Relaxed structures: Sc2BiAlO6

One point defect at a time was put into Sc2BiAlO6: Sc vacancy (site 1 of 2); Bi vacancy. The perfect cell has 40 atoms. Its lattice was held, and the atoms relaxed.

A neutral Sc vacancy (site 1 of 2) in Sc2BiAlO6 (R3), 40-atom cell, spin-polarized, relaxed in PBE (VASP):
{"group": "R3", "cell": {"a": 10.788, "c": 14.572}, "sites": [["Al", "3a", 0, 0, 0.5175], ["Al", "9b", 0.1696, 0.3459, 0.8446], ["Bi", "3a", 0, 0, 0.0348], ["Bi", "9b", 0.0007, 0.4984, 0.9923], ["O", "9b", 0.002, 0.6822, 0.7915], ["O", "9b", 0.004, 0.8315, 0.9609], ["O", "9b", 0.0064, 0.164, 0.4556], ["O", "9b", 0.0088, 0.1788, 0.7892], ["O", "9b", 0.0122, 0.3742, 0.603], ["O", "9b", 0.0229, 0.8727, 0.6095], ["O", "9b", 0.1582, 0.7058, 0.9425], ["O", "9b", 0.1648, 0.494, 0.7813], ["Sc", "3a", 0, 0, 0.7289], ["Sc", "9b", 0.1633, 0.8226, 0.0567], ["Sc", "9b", 0.1725, 0.345, 0.5473]]}

A neutral Bi vacancy in Sc2BiAlO6 (R3), 40-atom cell, spin-polarized, relaxed in PBE (VASP):
39
Lattice="5.3938 -3.1141 4.8573 0 6.2282 4.8573 -5.3938 -3.1141 4.8573" pbc="T T T"
Al -0.047 3.166 2.65
Al -2.712 -1.577 2.733
Al 2.727 -1.56 2.697
Sc -0.034 0.041 2.855
O -1.195 -1.262 4.023
O -0.653 1.756 3.982
O 1.78 -0.16 4.109
Bi -0.093 -2.94 4.869
Bi -2.582 1.444 4.919
Bi 2.632 1.508 5.052
Sc 2.909 -1.721 5.63
Sc -0.019 3.453 5.648
Sc -2.964 -1.724 5.677
O -1.812 -3.234 6.623
O -1.764 0.076 6.589
O 3.586 0.136 6.578
O 1.016 1.507 6.596
O -1.861 3.115 6.595
O 3.539 -3.292 6.662
O 0.75 -1.544 6.677
O -4.676 -1.406 6.675
O 1.053 4.758 6.752
Al 0.002 0.018 7.451
Sc -0.067 -3.222 8.024
Sc -2.7 1.591 8.057
Sc 2.771 1.587 8.165
O -1.296 -4.526 8.847
O -0.803 1.155 8.817
O 4.602 1.192 8.822
O 1.498 0.05 8.918
O -3.172 3.319 8.885
O 2.057 3.355 8.905
O 1.778 -3.446 8.955
O -0.828 -1.462 9.013
O -3.789 0.05 9.031
Sc 0.058 0.031 10.599
O -1.921 -0.081 11.441
O 0.97 -1.649 11.52
O 0.962 1.582 11.55
